Computed properties of BaSr2Cu3O6 (C2/m)

This crystal was built from SrCuO2 (P4/mmm) by replacing 33.3% of the Sr by Ba in an ordered pattern.

The geometry is from r2SCAN (our DFT code, 500 eV cutoff) under symmetry constraints. Values from the hybrid HSE06 (our DFT code) and PBEsol (our DFT code) follow a separate relaxation.

Computing times, on virtual CPUs of a shared AMD EPYC server
Method | k-points | One run
r2SCAN (our DFT code) | 7×7×5 | 2.4 min on 1 CPU
PBEsol (our DFT code) | 7×7×5 | 84 s on 1 CPU
r2SCAN+D3(BJ)-ATM (our DFT code) | 7×7×5 | 73 s on 1 CPU
TM (VASP) | 7×7×5 | not given
HSE06 (our DFT code) | 7×7×5 | 83 s on 8 CPUs
HSE12 (our DFT code) | 7×7×5 | 88 s on 8 CPUs
PBEsol+DMFT (w2dynamics) | 8×8×6 | not given
One run is the wall time to compute the 12-atom cell from scratch, at fixed geometry with those k-points, plus any analysis of its bands, orbitals and charges, which differs between methods. DMFT's k-points and times are for primitive cells, which can have fewer atoms, and one run covers its bands and all the iterations of its loop.

HSE06 tends to make a metal's bands too wide and its moments too large, so a GGA is often nearer to measurement. The density of states is a broadened average over interpolated bands, and can be 20% or more from the value at the Fermi level itself.

The crystal is monoclinic (C2/m). Its primitive cell in extended XYZ format, in Å:
12
Lattice="3.9366 0.0063 3.5961 0.0063 3.9366 3.5961 -3.9192 -3.9192 3.5691" pbc="T T T"
O 0.003 1.968 1.798
O 0.008 1.947 5.479
O 0.016 -1.924 5.283
O 1.968 0.003 1.798
O 1.947 0.008 5.479
O -1.924 0.016 5.283
Cu -1.946 -1.946 5.329
Cu 1.969 1.969 5.433
Cu -1.96 -1.96 1.785
Ba 0 0 0
Sr 0.007 0.007 3.6
Sr 0.016 0.016 7.161

Property | r2SCAN | HSE06 | PBEsol
Formation energy (eV/atom) | −1.868 | −1.615 | −1.733
Volume per atom (Å³) | 13.84 | 13.86 | 13.57
Bulk modulus (GPa) | n/a | n/a | 118
Density of states within 0.4 eV of E_F (states/eV per atom) | 0.19 | 0.15 | 0.25
Shear modulus (GPa) | n/a | n/a | 66
Debye temperature from elasticity (K) | n/a | n/a | 457

It has no band gap in r2SCAN, and the states at the Fermi level are mainly Cu d and O p. It has none in HSE06 or HSE12 either. Dynamical mean-field theory (PBEsol+DMFT in w2dynamics; U = 9.4 eV and J = 0.98 eV on Cu d; a static U of 8 eV on O p) describes the paramagnet at 600 K. Such results depend on U and J, and some true Mott insulators stay metals. The paramagnet is a Fermi liquid. It has a mass enhancement of 1.3 and no large unscreened d moment. These are doubtful, since the loop parted the Cu sites' d counts by 0.6 electrons, which may be an artefact of its fixed density.

At 0 K, r2SCAN finds no imaginary vibration at the zone centre. Its r2SCAN energy of mixing from SrCuO2 and BaCuO2 in the P4/mmm structure is +15 meV/atom.